Relaxed structures from a DFT study of interstitial As in Y2O3 (Ia-3)

They can include metastable forms and reference structures, such as a clean host or a free molecule. Learned potentials proposed many of the starting structures, and made any amorphous part.

A periodic cell (AsO96Y64, charge +2, atomic moments summing to 0.8 μB), relaxed in r2SCAN:
161
Lattice="-10.6087 -10.6087 0 -10.6087 0 -10.6087 0 -10.6087 -10.6087" pbc="T T T"
Y -15.938 -15.94 -21.207
As -20.404 -20.404 -20.404
O -12.201 -12.089 -20.13
O -14.936 -14.478 -19.789
O -17.296 -16.959 -19.712
Y -13.611 -15.937 -18.52
Y -12.916 -10.626 -18.535
Y -15.903 -13.249 -18.191
Y -10.554 -7.921 -18.17
O -17.273 -14.864 -17.398
O -14.511 -11.637 -17.395
O -16.959 -19.712 -17.296
O -14.864 -17.398 -17.274
O -11.634 -12.088 -17.279
O -9.208 -9.579 -17.345
O -19.712 -17.296 -16.959
O -12.079 -9.215 -16.988
O -14.401 -14.522 -16.934
Y -15.94 -21.206 -15.939
Y -13.249 -18.191 -15.903
Y -21.206 -15.938 -15.94
Y -15.895 -15.895 -15.896
Y -10.591 -15.898 -15.888
Y -18.52 -13.611 -15.937
Y -13.243 -12.907 -15.883
Y -15.888 -10.591 -15.899
Y -10.593 -10.599 -15.877
Y -7.949 -8.291 -15.881
O -14.478 -19.789 -14.936
O -17.398 -17.273 -14.864
O -14.399 -9.215 -14.857
O -12.083 -14.52 -14.85
O -9.094 -11.969 -14.845
O -11.637 -17.394 -14.512
O -19.789 -14.936 -14.478
O -16.933 -14.401 -14.522
O -14.849 -12.083 -14.52
O -9.554 -9.097 -14.505
O -11.644 -6.788 -14.53
O -14.521 -16.934 -14.401
O -9.215 -14.857 -14.399
O -11.969 -11.639 -14.396
O -6.677 -9.554 -14.416
Y -15.936 -18.52 -13.611
Y -10.588 -13.241 -13.58
Y -3.14 -10.528 -13.38
Y -12.919 -5.301 -13.274
Y -18.191 -15.903 -13.249
Y -12.907 -15.883 -13.243
Y -13.579 -10.588 -13.241
Y -8.277 -10.591 -13.234
Y -10.626 -18.535 -12.917
Y -5.301 -13.273 -12.919
Y -15.883 -13.243 -12.908
Y -10.589 -7.931 -12.9
O -12.089 -20.129 -12.202
O -9.214 -16.988 -12.079
O -14.52 -14.849 -12.084
O -20.129 -12.202 -12.089
O -17.279 -11.634 -12.088
O -6.611 -11.643 -12.093
O -11.964 -9.529 -12.081
O -9.218 -6.305 -12.085
O -11.639 -14.396 -11.969
O -9.529 -12.08 -11.964
O -14.844 -9.094 -11.97
O -4.291 -9.09 -11.996
O -6.339 -6.77 -11.974
O -11.645 -3.607 -11.948
O -12.088 -17.279 -11.635
O -17.394 -14.512 -11.637
O -6.789 -14.53 -11.644
O -14.395 -11.969 -11.639
O -3.608 -11.948 -11.645
O -9.095 -9.204 -11.631
O -12.093 -6.611 -11.644
Y -7.921 -18.17 -10.554
Y -15.898 -15.888 -10.592
Y -10.599 -15.877 -10.594
Y -13.241 -13.579 -10.588
Y -18.534 -12.916 -10.626
Y -7.931 -12.899 -10.589
Y -15.877 -10.594 -10.599
Y -10.587 -10.587 -10.587
Y -5.274 -10.597 -10.58
Y -13.233 -8.277 -10.591
Y -2.682 -8.268 -10.643
Y -7.938 -7.592 -10.592
Y -10.579 -5.274 -10.597
Y -13.379 -3.14 -10.528
O -9.097 -14.505 -9.554
O -17.344 -9.208 -9.58
O -6.757 -9.221 -9.559
O -14.416 -6.677 -9.554
O -3.795 -6.666 -9.566
O -12.081 -11.964 -9.529
O -9.122 -3.865 -9.537
O -0.976 -9.165 -9.294
O -9.579 -17.344 -9.208
O -14.857 -14.399 -9.215
O -16.988 -12.079 -9.215
O -6.305 -12.085 -9.219
O -11.63 -9.094 -9.205
O -9.559 -6.756 -9.221
O -9.294 -0.975 -9.166
O -11.969 -14.844 -9.094
O -9.204 -11.63 -9.095
O -14.505 -9.554 -9.097
O -3.866 -9.537 -9.122
O -6.667 -6.33 -9.096
O -11.996 -4.291 -9.091
Y -10.59 -13.233 -8.277
Y -15.88 -7.949 -8.291
Y -5.286 -7.936 -8.287
Y -10.643 -2.682 -8.269
Y -2.982 -5.285 -7.951
Y -8.291 -15.881 -7.95
Y -18.17 -10.554 -7.921
Y -12.899 -10.589 -7.931
Y -7.592 -10.591 -7.938
Y -8.286 -5.286 -7.936
Y -10.591 -7.938 -7.592
Y -5.302 -2.644 -7.609
O -14.53 -11.644 -6.789
O -9.221 -9.559 -6.757
O -11.974 -6.338 -6.77
O -1.361 -6.35 -6.804
O -6.674 -4.241 -6.777
O -9.554 -14.416 -6.677
O -6.33 -9.096 -6.668
O -4.241 -6.777 -6.674
O -9.566 -3.795 -6.666
O -11.643 -12.093 -6.611
O -6.804 -1.361 -6.35
O -6.77 -11.974 -6.339
O -12.085 -9.218 -6.305
O -9.096 -6.667 -6.33
O -3.799 -3.907 -6.329
Y -13.274 -12.919 -5.302
Y -10.597 -10.579 -5.275
Y -7.935 -8.286 -5.286
Y -2.644 -7.609 -5.302
Y -5.3 -5.3 -5.3
Y -7.95 -2.981 -5.285
O -9.09 -11.996 -4.292
O -1.479 -3.938 -4.281
O -6.777 -6.674 -4.241
O -9.536 -9.122 -3.866
O -6.329 -3.799 -3.907
O -4.28 -1.48 -3.938
O -6.666 -9.566 -3.796
O -3.906 -6.329 -3.799
O -11.947 -11.645 -3.608
Y -10.528 -13.379 -3.14
Y -5.285 -7.951 -2.982
Y -8.268 -10.643 -2.683
Y -7.609 -5.302 -2.644
O -3.938 -4.28 -1.48
O -6.35 -6.804 -1.361
O -9.165 -9.294 -0.976
Y -0.809 -0.809 -0.809

A periodic cell (AsO96Y64, charge +4, atomic moments summing to 0.9 μB), relaxed in r2SCAN:
161
Lattice="-10.6087 -10.6087 0 -10.6087 0 -10.6087 0 -10.6087 -10.6087" pbc="T T T"
Y -21.21 -21.195 -21.2
O -12.13 -11.991 -20.203
O -14.881 -14.414 -19.837
O -17.293 -16.946 -19.718
Y -13.616 -15.911 -18.564
Y -12.968 -10.691 -18.649
Y -15.945 -13.261 -18.234
Y -10.554 -7.903 -18.237
O -9.137 -9.521 -17.484
O -17.299 -14.853 -17.398
O -11.697 -12.179 -17.385
O -14.549 -11.642 -17.401
O -16.928 -19.697 -17.295
O -14.873 -17.384 -17.289
O -14.424 -14.517 -16.954
O -19.729 -17.278 -16.945
O -11.866 -9.36 -16.588
Y -10.071 -11.147 -16.451
Y -13.315 -12.933 -15.968
Y -7.874 -8.25 -15.995
Y -13.277 -18.214 -15.904
Y -15.916 -15.899 -15.907
Y -10.632 -15.896 -15.921
Y -18.578 -13.588 -15.898
Y -5.322 -10.617 -15.89
O -14.468 -19.835 -14.857
O -17.417 -17.276 -14.881
O -14.345 -9.232 -14.905
O -12.076 -14.397 -14.828
O -9.039 -12.082 -14.825
As -11.697 -9.521 -14.825
O -11.857 -11.283 -14.656
O -9.934 -9.352 -14.665
O -11.665 -17.359 -14.53
O -16.96 -14.401 -14.531
O -14.806 -12.095 -14.507
O -11.617 -6.873 -14.536
O -14.548 -16.943 -14.405
O -19.854 -14.873 -14.416
O -9.227 -14.899 -14.392
O -6.821 -9.525 -14.446
Y -15.927 -18.55 -13.594
Y -10.527 -13.345 -13.554
Y -18.213 -15.884 -13.26
Y -12.928 -15.9 -13.245
Y -8.285 -10.664 -13.207
Y -3.004 -10.6 -13.246
Y -12.928 -5.272 -13.234
Y -13.764 -10.633 -13.137
Y -10.618 -18.55 -12.91
Y -15.932 -13.282 -12.9
Y -5.307 -13.26 -12.906
Y -10.586 -7.834 -12.758
O -11.986 -9.601 -12.177
O -11.992 -20.162 -12.054
O -9.233 -16.954 -12.079
O -14.535 -14.859 -12.084
O -6.701 -11.65 -12.098
O -17.292 -11.647 -12.097
O -9.217 -6.301 -12.076
O -11.641 -14.41 -11.971
O -9.576 -12.098 -11.973
O -14.88 -9.128 -11.997
O -4.276 -9.101 -11.974
O -6.359 -6.78 -11.987
O -11.662 -3.818 -11.986
O -20.185 -12.09 -11.945
O -9.123 -9.203 -11.716
O -12.117 -17.279 -11.638
O -17.411 -14.52 -11.642
O -6.804 -14.534 -11.641
O -14.446 -12.001 -11.605
O -3.834 -11.985 -11.649
O -12.091 -6.693 -11.642
Y -7.958 -18.211 -10.607
Y -10.615 -15.911 -10.595
Y -5.319 -15.9 -10.595
Y -13.262 -13.614 -10.579
Y -18.562 -12.917 -10.609
Y -7.957 -12.93 -10.577
Y -15.933 -10.61 -10.589
Y -10.6 -10.622 -10.57
Y -5.319 -10.603 -10.606
Y -13.288 -8.291 -10.576
Y -2.668 -8.29 -10.596
Y -7.936 -7.596 -10.59
Y -10.608 -5.285 -10.59
Y -5.309 -5.3 -10.605
Y -13.292 -3.003 -10.629
O -12.106 -11.973 -9.568
O -17.375 -9.205 -9.591
O -6.817 -9.226 -9.562
O -14.414 -6.677 -9.577
O -3.829 -6.683 -9.554
O -9.117 -3.931 -9.573
O -9.124 -14.528 -9.548
O -11.659 -9.102 -9.261
O -9.568 -17.403 -9.212
O -14.88 -14.415 -9.215
O -16.949 -12.102 -9.235
O -6.365 -12.094 -9.223
O -9.571 -6.793 -9.23
O -11.992 -14.867 -9.096
O -9.243 -11.64 -9.111
O -14.536 -9.556 -9.122
O -3.942 -9.577 -9.105
O -1.085 -9.142 -9.092
O -6.698 -6.338 -9.111
O -12.013 -4.287 -9.147
O -9.253 -1.033 -9.015
Y -10.633 -2.73 -8.394
Y -10.625 -13.249 -8.283
Y -5.334 -7.956 -8.31
Y -15.893 -7.926 -8.306
Y -8.288 -15.882 -7.957
Y -18.128 -10.585 -8.034
Y -8.301 -5.305 -7.96
Y -3.013 -5.286 -7.978
Y -12.933 -10.602 -7.94
Y -7.63 -10.593 -7.944
Y -10.621 -7.944 -7.606
Y -5.304 -2.656 -7.612
O -14.577 -11.642 -6.786
O -9.241 -9.543 -6.788
O -1.406 -6.412 -6.791
O -11.996 -6.322 -6.787
O -6.679 -4.269 -6.797
O -9.579 -14.416 -6.67
O -11.676 -12.093 -6.672
O -6.345 -9.112 -6.668
O -4.308 -6.771 -6.697
O -9.576 -3.711 -6.66
O -6.802 -11.975 -6.335
O -12.117 -9.217 -6.349
O -9.128 -6.641 -6.337
O -3.817 -3.926 -6.343
O -6.899 -1.356 -6.337
Y -10.596 -15.875 -5.314
Y -13.275 -12.911 -5.292
Y -10.621 -10.597 -5.292
Y -5.343 -10.619 -5.317
Y -7.974 -8.285 -5.297
Y -2.776 -7.454 -5.328
Y -5.324 -5.285 -5.306
Y -7.879 -3.091 -5.28
O -6.791 -6.682 -4.251
O -1.508 -3.957 -4.254
O -9.125 -11.977 -4.238
O -9.564 -9.102 -3.912
O -6.322 -3.843 -3.9
O -4.288 -1.483 -3.917
O -12.002 -11.654 -3.797
O -6.652 -9.559 -3.797
O -3.917 -6.338 -3.823
Y -10.616 -13.244 -2.98
Y -5.337 -7.93 -2.986
Y -8.307 -10.597 -2.639
Y -7.607 -5.326 -2.621
O -3.933 -4.273 -1.5
O -6.336 -6.804 -1.372
O -9.126 -9.222 -1.017

A periodic cell (AsO48Y32, charge -1), relaxed in r2SCAN:
81
Lattice="0 0 -10.6087 0 10.6087 0 10.6087 0 0" pbc="T T T"
Y 5.29 0.012 -10.591
Y 7.928 2.328 -10.608
Y 5.286 5.312 -10.605
O 1.572 6.609 -9.668
O 3.783 1.373 -9.57
O 6.788 3.952 -9.571
O 9.064 9.261 -9.585
O 1.054 3.784 -9.251
O 9.521 1.513 -9.237
O 9.197 6.281 -9.245
O 6.333 6.817 -9.246
O 4.239 9.123 -9.247
O 1.395 9.611 -9.236
O 6.639 1.086 -9.126
O 3.942 4.235 -9.142
Y 0.031 7.911 -8.776
Y 5.286 2.663 -8.297
Y 2.341 5.229 -7.959
Y 7.62 5.352 -7.955
Y 2.935 10.593 -7.952
Y 8.23 0.079 -7.943
Y 10.585 2.669 -7.597
Y 5.274 7.97 -7.626
O 1.347 1.039 -6.781
O 9.209 4.305 -6.801
O 3.967 6.33 -6.825
O 6.551 9.608 -6.84
O 4.223 1.511 -6.696
O 6.333 3.829 -6.7
O 1.274 6.546 -6.654
O 9.113 1.503 -6.351
O 6.761 6.698 -6.355
O 3.775 9.24 -6.361
O 9.155 9.503 -6.423
O 1.452 3.87 -6.346
As 10.512 8.03 -6.242
Y 5.265 0.015 -5.324
Y 2.628 2.322 -5.306
Y 7.936 3.024 -5.312
Y 5.285 5.319 -5.324
Y 10.53 5.344 -5.287
Y 2.639 7.659 -5.281
Y 0.012 0.037 -5.235
Y 7.863 8.258 -5.215
O 6.775 1.393 -4.275
O 3.795 3.941 -4.276
O 8.914 6.628 -4.078
O 1.653 9.294 -4.072
O 1.054 1.539 -3.901
O 9.528 3.803 -3.921
O 4.259 6.806 -3.932
O 6.282 9.156 -3.909
O 3.922 1.079 -3.805
O 6.639 4.261 -3.804
O 1.351 6.335 -3.785
O 9.218 9.586 -3.687
Y 5.286 2.665 -3.007
Y 10.592 7.968 -3.017
Y 7.579 0.025 -2.654
Y 2.984 5.31 -2.677
Y 2.34 0.051 -2.607
Y 8.235 5.266 -2.605
Y 10.587 2.661 -2.328
Y 5.284 7.966 -2.314
O 9.191 1.081 -1.504
O 1.38 4.237 -1.531
O 6.645 6.359 -1.484
O 3.939 9.583 -1.484
O 6.316 1.514 -1.372
O 4.251 3.823 -1.386
O 9.575 6.797 -1.35
O 1.01 9.123 -1.346
O 3.814 6.69 -1.076
O 1.447 1.411 -1.021
O 9.119 3.898 -1.029
O 6.77 9.246 -1.049
Y 0 5.241 -0.062
Y 2.68 8.321 -0.061
Y 10.576 0.054 -0.043
Y 2.649 2.99 -0.014
Y 7.915 7.608 -0.046

A periodic cell (AsO48Y32, charge +1), relaxed in r2SCAN:
81
Lattice="0 0 -10.6087 0 10.6087 0 10.6087 0 0" pbc="T T T"
Y 7.934 2.266 -10.561
Y 2.696 3.013 -10.568
Y 0.005 10.573 -10.555
Y 0.012 5.335 -10.548
O 3.833 1.375 -9.56
O 6.807 3.922 -9.568
O 1.495 6.716 -9.586
O 9.134 9.198 -9.586
O 6.358 6.781 -9.252
O 4.27 9.099 -9.256
O 9.591 1.48 -9.198
O 1.053 3.806 -9.215
O 6.678 1.006 -9.145
O 3.968 4.265 -9.126
O 9.233 6.349 -9.09
O 1.398 9.568 -9.085
Y 5.358 2.646 -8.354
Y 0.003 7.956 -8.329
Y 7.625 5.291 -7.966
Y 2.385 5.364 -8.022
Y 8.248 10.544 -7.99
Y 3.037 10.582 -7.963
Y 0.029 2.627 -7.564
Y 5.319 7.94 -7.638
O 9.246 4.25 -6.767
O 3.974 6.35 -6.786
O 6.665 9.525 -6.78
O 1.485 1.047 -6.69
O 4.422 1.437 -6.748
O 6.348 3.789 -6.68
O 1.088 6.862 -6.704
O 9.517 9.012 -6.707
O 1.642 4.039 -6.466
O 8.996 1.25 -6.427
O 6.831 6.665 -6.38
O 3.828 9.216 -6.358
Y 2.988 2.471 -5.529
Y 7.925 2.916 -5.358
Y 0.049 5.46 -5.425
Y 10.552 10.459 -5.397
Y 5.389 5.347 -5.281
Y 2.709 7.619 -5.292
Y 7.931 8.255 -5.292
Y 5.315 10.548 -5.285
As 0.39 2.696 -4.597
O 6.778 1.343 -4.25
O 3.943 3.967 -4.284
O 9.127 6.6 -4.27
O 1.499 9.23 -4.275
O 3.801 1.117 -3.892
O 4.28 6.792 -3.914
O 6.341 9.092 -3.91
O 9.588 3.649 -3.813
O 6.765 4.22 -3.814
O 1.383 6.345 -3.846
O 9.204 9.45 -3.827
O 0.3 1.151 -3.603
Y 5.331 2.643 -2.992
Y 0.008 7.934 -2.982
Y 2.981 5.267 -2.671
Y 2.276 10.592 -2.654
Y 8.306 5.298 -2.612
Y 7.655 10.588 -2.643
Y 5.299 7.949 -2.301
Y 10.594 2.652 -1.906
O 6.699 6.333 -1.52
O 3.902 9.583 -1.542
O 6.345 1.477 -1.386
O 4.272 3.802 -1.395
O 1.4 4.307 -1.389
O 9.569 6.786 -1.372
O 1.046 9.113 -1.379
O 9.184 0.992 -1.349
O 3.81 6.669 -1.052
O 1.539 1.362 -0.987
O 9.081 3.947 -0.952
O 6.793 9.217 -1.045
Y 5.322 5.299 -0.027
Y 7.956 7.606 -0.007
Y 2.664 8.299 -0.023
Y 5.294 10.602 -0.032

A periodic cell (AsO48Y32, charge +5), relaxed in r2SCAN:
81
Lattice="0 0 -10.6087 0 10.6087 0 10.6087 0 0" pbc="T T T"
O 3.787 1.416 -9.585
O 6.816 3.908 -9.577
O 1.495 6.688 -9.582
O 9.112 9.227 -9.603
O 9.583 1.504 -9.239
O 1.051 3.851 -9.213
O 6.417 6.742 -9.203
O 4.188 9.203 -9.217
O 6.673 1.019 -9.118
O 9.223 6.328 -9.138
O 1.375 9.582 -9.141
O 3.958 4.316 -9.045
Y 5.313 2.631 -8.359
Y 10.597 7.963 -8.371
Y 2.912 0.125 -8.079
Y 7.682 5.189 -8.068
Y 8.333 0.011 -8.007
Y 2.264 5.282 -8.009
Y 5.399 8.074 -7.953
Y 0 2.651 -7.627
O 6.704 9.478 -6.851
O 1.369 1.039 -6.796
O 9.225 4.253 -6.797
O 4.244 1.47 -6.726
O 6.392 3.759 -6.73
O 0.969 6.743 -6.739
O 9.655 9.142 -6.714
O 4.095 6.649 -6.547
O 9.092 1.379 -6.369
O 1.532 3.931 -6.357
O 6.482 6.847 -5.868
O 4.114 9.04 -5.871
Y 5.429 0.254 -5.378
Y 5.209 4.884 -5.365
Y 8.186 8.342 -5.35
Y 10.578 0.078 -5.295
Y 2.6 2.278 -5.292
Y 8.016 2.969 -5.286
Y 10.59 5.222 -5.294
Y 2.27 7.619 -5.316
As 5.13 7.763 -5.208
O 9.129 6.673 -4.317
O 1.413 9.265 -4.284
O 6.868 1.343 -4.2
O 3.728 3.894 -4.193
O 6.097 8.813 -4.145
O 4.308 6.887 -3.965
O 3.986 1.032 -3.856
O 1.045 1.502 -3.92
O 9.548 3.799 -3.921
O 6.614 4.22 -3.852
O 1.381 6.363 -3.806
O 9.143 9.55 -3.815
Y 5.29 2.622 -2.912
Y 10.569 7.964 -2.95
Y 2.319 0.016 -2.66
Y 8.268 5.289 -2.668
Y 7.681 0.059 -2.561
Y 2.933 5.264 -2.585
Y 0.002 2.661 -2.304
Y 5.296 7.96 -2.089
O 9.24 1.05 -1.5
O 1.373 4.268 -1.494
O 6.675 6.336 -1.463
O 3.918 9.579 -1.462
O 6.37 1.508 -1.354
O 9.548 6.778 -1.41
O 1.033 9.133 -1.406
O 4.238 3.805 -1.349
O 1.51 1.389 -1.051
O 9.107 3.937 -1.057
O 3.812 6.679 -1.05
O 6.786 9.237 -1.068
Y 0.01 0.019 -0.017
Y 5.294 0.076 -0.038
Y 7.995 2.316 0
Y 2.615 3.011 -0.001
Y 5.304 5.253 -0.018
Y 10.597 5.305 -0.026
Y 8.015 7.598 -0.035
Y 2.583 8.314 -0.034

A periodic cell (AsO48Y32, charge +5), relaxed in r2SCAN:
81
Lattice="0 0 -10.6087 0 10.6087 0 10.6087 0 0" pbc="T T T"
O 3.853 1.378 -9.581
O 6.758 3.928 -9.588
O 1.468 6.743 -9.559
O 9.111 9.219 -9.45
O 0.984 3.854 -9.255
O 6.728 1.113 -9.194
O 9.178 6.244 -9.161
O 6.306 6.79 -9.227
O 4.255 9.116 -9.239
O 3.881 4.256 -9.13
O 10.085 1.123 -9.002
O 1.269 9.723 -8.915
Y 5.279 2.718 -8.319
Y 10.541 7.67 -8.344
Y 3.28 0.001 -7.958
Y 2.338 5.317 -7.962
Y 7.534 5.304 -7.961
Y 8.012 10.585 -7.985
As 0.243 0.052 -7.902
Y 10.55 2.984 -7.584
Y 5.278 7.888 -7.598
O 1.323 0.95 -6.937
O 10.085 9.492 -6.908
O 3.881 6.355 -6.783
O 4.262 1.493 -6.675
O 6.317 3.809 -6.692
O 9.172 4.363 -6.746
O 0.973 6.774 -6.669
O 6.732 9.488 -6.732
O 9.209 1.345 -6.522
O 1.475 3.892 -6.361
O 6.76 6.678 -6.33
O 3.853 9.231 -6.334
Y 2.723 2.372 -5.259
Y 7.906 3.018 -5.302
Y 5.273 5.312 -5.296
Y 2.624 7.647 -5.298
Y 10.605 5.307 -5.219
Y 7.804 8.205 -5.16
Y 5.291 10.605 -5.245
Y 10.495 0.152 -4.944
O 6.829 1.353 -4.296
O 3.796 3.933 -4.266
O 9.106 6.68 -4.256
O 1.42 9.312 -4.26
O 1.101 1.578 -3.915
O 9.546 3.769 -3.93
O 4.231 6.807 -3.93
O 6.311 9.095 -3.895
O 3.944 1.06 -3.809
O 6.677 4.259 -3.839
O 1.375 6.368 -3.805
O 9.164 9.535 -3.803
Y 5.295 2.694 -3.007
Y 10.605 7.906 -3.001
Y 2.981 5.3 -2.657
Y 8.264 5.301 -2.657
Y 2.374 0.005 -2.647
Y 7.54 10.602 -2.648
Y 10.605 2.696 -2.29
Y 5.29 7.91 -2.308
O 9.166 1.06 -1.484
O 1.374 4.241 -1.502
O 6.661 6.33 -1.493
O 3.938 9.548 -1.5
O 6.312 1.511 -1.418
O 4.233 3.794 -1.383
O 9.537 6.828 -1.382
O 1.098 9.032 -1.374
O 1.422 1.298 -1.036
O 9.106 3.928 -1.049
O 3.789 6.671 -1.045
O 6.803 9.24 -1.023
Y 10.497 10.451 -0.315
Y 5.285 0.002 -0.07
Y 7.805 2.401 -0.147
Y 10.603 5.313 -0.088
Y 2.73 8.234 -0.05
Y 2.626 2.963 -0.009
Y 5.27 5.292 -0.015
Y 7.895 7.58 -0.011

A periodic cell (AsO48Y32, charge +5), relaxed in HSE06:
81
Lattice="0 0 -10.6087 0 10.6087 0 10.6087 0 0" pbc="T T T"
O 3.814 1.393 -9.567
O 6.777 3.978 -9.624
O 1.472 6.672 -9.532
O 4.157 9.113 -9.269
O 9.531 1.472 -9.239
O 1.053 3.8 -9.226
O 3.933 4.303 -9.157
O 8.676 9.096 -9.231
O 6.644 1.147 -9.113
O 6.682 7.237 -9.097
O 1.325 9.623 -9.136
O 9.098 6.679 -8.671
Y 5.242 2.684 -8.308
Y 0.286 7.957 -8.214
Y 2.978 0.056 -7.976
Y 8.216 0.284 -7.954
Y 7.696 5.017 -7.957
As 7.957 7.955 -7.955
Y 2.325 5.246 -7.936
Y 5.018 7.955 -7.697
Y 0.062 2.618 -7.604
O 6.815 9.231 -7.235
O 1.371 0.998 -6.756
O 9.268 4.155 -6.798
O 3.979 6.288 -6.777
O 9.233 8.676 -6.813
O 4.25 1.502 -6.686
O 6.381 3.829 -6.673
O 7.237 6.813 -6.679
O 1.147 6.798 -6.642
O 3.831 9.238 -6.38
O 9.136 1.324 -6.288
O 1.489 3.908 -6.345
Y 2.641 2.314 -5.302
Y 5.239 5.198 -5.254
Y 0.011 5.291 -5.292
Y 5.198 0.049 -5.239
Y 0.05 0.064 -5.198
Y 7.976 2.977 -5.245
Y 2.684 7.605 -5.241
Y 7.955 8.215 -5.018
O 6.755 1.369 -4.304
O 3.824 3.912 -4.263
O 9.114 6.643 -4.155
O 1.503 9.226 -4.25
O 6.288 9.135 -3.978
O 1.042 1.479 -3.912
O 9.568 3.814 -3.909
O 4.303 6.755 -3.934
O 3.913 1.041 -3.824
O 6.685 4.25 -3.801
O 1.394 6.344 -3.815
O 9.239 9.531 -3.831
Y 5.302 2.641 -2.989
Y 0.058 7.936 -2.977
Y 7.606 0.062 -2.685
Y 2.988 5.301 -2.663
Y 2.315 0.001 -2.641
Y 8.306 5.24 -2.618
Y 0.001 2.661 -2.315
Y 5.245 7.975 -2.326
O 9.227 1.052 -1.503
O 1.39 4.261 -1.48
O 6.673 6.381 -1.471
O 3.909 9.567 -1.488
O 6.344 1.488 -1.395
O 4.261 3.823 -1.391
O 1 9.157 -1.37
O 9.623 6.776 -1.324
O 3.8 6.684 -1.054
O 6.799 9.268 -1.148
O 1.48 1.39 -1.041
O 9.158 3.933 -0.999
Y 7.957 7.697 -0.285
Y 7.936 2.325 -0.059
Y 5.253 5.237 -0.106
Y 0.106 5.253 -0.065
Y 2.619 8.306 -0.062
Y 5.293 0.011 -0.011
Y 0.064 0.105 -0.049
Y 2.662 2.988 -0.001

A periodic cell (AsO48Y32, charge +4, net moment 1 μB), relaxed in HSE06:
81
Lattice="0 0 -10.6087 0 10.6087 0 10.6087 0 0" pbc="T T T"
Y 0.051 0.006 -10.571
Y 5.292 0.007 -10.588
Y 7.947 2.332 -10.567
Y 2.707 3.024 -10.592
Y 0.03 5.333 -10.566
Y 5.327 5.319 -10.602
Y 2.69 8.292 -10.586
O 3.856 1.409 -9.579
O 6.819 3.931 -9.566
O 1.519 6.692 -9.554
O 9.124 9.24 -9.602
O 1.073 3.819 -9.207
O 6.366 6.804 -9.219
O 4.28 9.127 -9.23
O 6.704 1.042 -9.124
O 9.55 1.476 -9.125
O 3.945 4.279 -9.116
O 9.236 6.341 -9.131
O 1.379 9.592 -9.038
Y 0.007 7.895 -8.377
Y 5.335 2.686 -8.322
Y 3.103 0.03 -8.025
Y 2.354 5.336 -7.966
Y 7.623 5.329 -7.981
Y 8.273 10.528 -8.048
Y 0.079 2.722 -7.621
Y 5.31 7.955 -7.629
O 1.495 1.102 -6.854
O 9.229 4.222 -6.778
O 3.955 6.365 -6.793
O 9.544 9.067 -6.769
O 6.677 9.58 -6.792
O 4.329 1.522 -6.68
O 6.334 3.875 -6.698
O 1.054 6.883 -6.652
O 1.519 3.968 -6.341
O 6.826 6.714 -6.347
O 3.763 9.268 -6.329
O 9.361 1.289 -5.932
Y 0.528 10.119 -5.802
Y 2.774 2.371 -5.392
Y 7.924 8.299 -5.354
Y 7.849 3.178 -5.31
Y 0.032 5.349 -5.326
Y 5.313 5.353 -5.305
Y 2.75 7.543 -5.28
Y 5.295 10.594 -5.306
O 6.882 1.396 -4.278
O 3.849 3.941 -4.269
As 9.529 1.116 -4.197
O 9.169 6.795 -4.216
O 1.579 9.152 -4.21
O 0.657 1.285 -4.023
O 9.357 9.988 -4.027
O 9.612 3.764 -3.915
O 4.305 6.789 -3.902
O 6.424 9.143 -3.895
O 3.85 1.095 -3.835
O 6.708 4.301 -3.82
O 1.405 6.317 -3.791
Y 5.293 2.698 -2.98
Y 0.118 7.871 -2.94
Y 3.047 5.311 -2.625
Y 8.314 5.353 -2.613
Y 2.347 10.566 -2.59
Y 7.468 0.003 -2.514
Y 5.316 7.94 -2.288
Y 0.034 2.796 -2.134
O 9.249 1.034 -1.547
O 6.715 6.355 -1.485
O 3.932 9.573 -1.492
O 6.345 1.492 -1.373
O 4.291 3.826 -1.382
O 1.423 4.312 -1.437
O 9.603 6.796 -1.37
O 1.065 9.127 -1.343
O 1.504 1.417 -1.09
O 9.154 3.938 -1.01
O 3.841 6.701 -1.033
O 6.771 9.222 -1
Y 7.959 7.599 0

A periodic cell (AsO48Y32, charge +3), relaxed in HSE06:
81
Lattice="0 0 -10.6087 0 10.6087 0 10.6087 0 0" pbc="T T T"
Y 0.028 0.017 -10.564
Y 5.31 0.013 -10.599
Y 2.687 3.02 -10.607
Y 0.025 5.322 -10.585
Y 5.324 5.322 -10.598
Y 2.691 8.296 -10.589
Y 7.955 2.319 -10.541
O 3.86 1.412 -9.594
O 1.52 6.679 -9.57
O 9.121 9.236 -9.582
O 6.806 3.937 -9.545
O 1.065 3.818 -9.209
O 6.372 6.806 -9.212
O 4.297 9.125 -9.242
O 6.7 1.039 -9.106
O 9.552 1.478 -9.092
O 3.937 4.274 -9.114
O 9.234 6.326 -9.136
O 1.39 9.577 -9.024
Y 0.007 7.886 -8.393
Y 5.334 2.689 -8.306
Y 3.119 0.029 -8.034
Y 2.349 5.33 -7.965
Y 7.626 5.314 -7.962
Y 8.287 10.537 -8.015
Y 0.073 2.712 -7.606
Y 5.314 7.955 -7.624
O 1.507 1.094 -6.888
O 9.226 4.208 -6.757
O 3.967 6.349 -6.796
O 9.549 9.034 -6.782
O 6.673 9.583 -6.787
O 4.307 1.523 -6.684
O 6.361 3.849 -6.668
O 1.068 6.898 -6.664
O 1.513 3.973 -6.337
O 6.828 6.711 -6.34
O 3.751 9.255 -6.343
O 9.393 1.212 -6.009
Y 0.568 10.076 -5.843
Y 2.737 2.356 -5.382
Y 5.29 0.008 -5.295
Y 5.324 5.334 -5.3
Y 0.02 5.356 -5.303
Y 2.76 7.528 -5.283
Y 7.932 8.313 -5.348
Y 7.875 3.141 -5.237
O 6.725 1.425 -4.283
O 3.83 3.944 -4.274
As 9.583 1.066 -4.246
O 9.168 6.829 -4.218
O 1.613 9.139 -4.216
O 0.739 1.254 -4.103
O 9.439 9.91 -4.06
O 9.618 3.921 -3.887
O 4.321 6.784 -3.9
O 6.439 9.164 -3.892
O 3.818 1.091 -3.833
O 6.705 4.304 -3.799
O 1.41 6.339 -3.789
Y 5.266 2.689 -2.993
Y 0.11 7.905 -2.953
Y 3.031 5.311 -2.623
Y 8.327 5.379 -2.623
Y 2.332 10.572 -2.599
Y 7.504 0.075 -2.54
Y 5.332 7.957 -2.292
Y 10.571 2.772 -2.169
O 1.392 4.286 -1.46
O 6.708 6.375 -1.472
O 3.934 9.58 -1.493
O 9.22 1.029 -1.39
O 6.342 1.514 -1.371
O 4.271 3.84 -1.375
O 9.608 6.815 -1.366
O 1.063 9.133 -1.338
O 1.482 1.419 -1.103
O 9.133 3.941 -1.007
O 3.839 6.708 -1.037
O 6.794 9.253 -1.027
Y 7.957 7.615 -0.001
